Relaxed structures: TaS2

In TaS2, every S atom was replaced by O or Te. Each began in the structure of TaS2, and the atoms and the lattice relaxed within its symmetry.

TaS2 (P-3m1), relaxed in rVV10 (VASP):
{"group": "P-3m1", "cell": {"a": 3.41, "c": 5.942}, "sites": [["S", "2d", "1/3", "2/3", 0.2596], ["Ta", "1a", 0, 0, 0]]}

TaS2 (P-3m1), relaxed in sX-LDA (VASP):
{"group": "P-3m1", "cell": {"a": 3.302, "c": 5.849}, "sites": [["S", "2d", "1/3", "2/3", 0.2597], ["Ta", "1a", 0, 0, 0]]}

TaO2 (P-3m1), unstable to distortion according to a learned potential, relaxed in rVV10 (VASP):
{"group": "P-3m1", "cell": {"a": 3.091, "c": 4.651}, "sites": [["O", "2d", "1/3", "2/3", 0.2384], ["Ta", "1a", 0, 0, 0]]}

TaO2 (P-3m1), unstable to distortion according to a learned potential, relaxed in LDA+SOC (our DFT code):
{"group": "P-3m1", "cell": {"a": 2.995, "c": 4.676}, "sites": [["O", "2d", "1/3", "2/3", 0.236], ["Ta", "1a", 0, 0, 0]]}

TaTe2 (P-3m1), relaxed in rVV10 (VASP):
{"group": "P-3m1", "cell": {"a": 3.762, "c": 6.958}, "sites": [["Ta", "1a", 0, 0, 0], ["Te", "2d", "1/3", "2/3", 0.2632]]}

TaTe2 (P-3m1), relaxed in LDA+SOC (our DFT code):
{"group": "P-3m1", "cell": {"a": 3.615, "c": 6.676}, "sites": [["Ta", "1a", 0, 0, 0], ["Te", "2d", "1/3", "2/3", 0.2707]]}

TaTe2 (P-3m1), relaxed in sX-LDA (VASP):
{"group": "P-3m1", "cell": {"a": 3.618, "c": 6.796}, "sites": [["Ta", "1a", 0, 0, 0], ["Te", "2d", "1/3", "2/3", 0.2629]]}

TaTe2 (P-3m1), relaxed in LDA (SIESTA):
{"group": "P-3m1", "cell": {"a": 3.636, "c": 6.669}, "sites": [["Ta", "1a", 0, 0, 0], ["Te", "2d", "1/3", "2/3", 0.2717]]}
